In3SbTe6 (R3m)

This crystal was derived from Bi3SbTe6 (R3m; itself made from Bi2Te3 by substitution) by replacing Bi by In.

Method
Structure relaxed by PBE+D3(BJ) in the program VASP.

Computing times, on virtual CPUs of a shared server
Method | k-points | One run
PBE+D3(BJ) (VASP) | 9×9×9 | 6.2 min on 8 CPUs
r2SCAN+D4 (VASP) | 9×9×9 | 28 min on 12 CPUs
One run is the wall time to compute the 10-atom cell from scratch, at fixed geometry with those k-points, plus any analysis of its bands, orbitals and charges, which differs between methods.

The density of states is a broadened average over interpolated bands, and can be 20% or more from the value at the Fermi level itself.

Structure
The crystal is trigonal (R3m). Its primitive cell in POSCAR format:
In3SbTe6
1.0
2.1401 -3.7068 0
4.2802 0 0
-2.1401 -1.2356 19.1493
Sb Te In
1 6 3
Direct
0.8002 0.3997 0.5995
0.6066 0.7867 0.1801
0.0001 0.9997 0.9996
0.894 0.2119 0.3179
0.1039 0.7922 0.6883
0.5012 0.9977 0.4965
0.3935 0.213 0.8195
0.6997 0.6006 0.9008
0.201 0.598 0.397
0.2997 0.4006 0.1009

Properties
Property | PBE+D3(BJ)
Formation energy (eV/atom) | −0.216
Volume per atom (Å³) | 30.38
Density of states at E_F (states/eV per atom) | 0.28

It has no band gap in PBE+D3(BJ), and the states at the Fermi level are mainly Te p.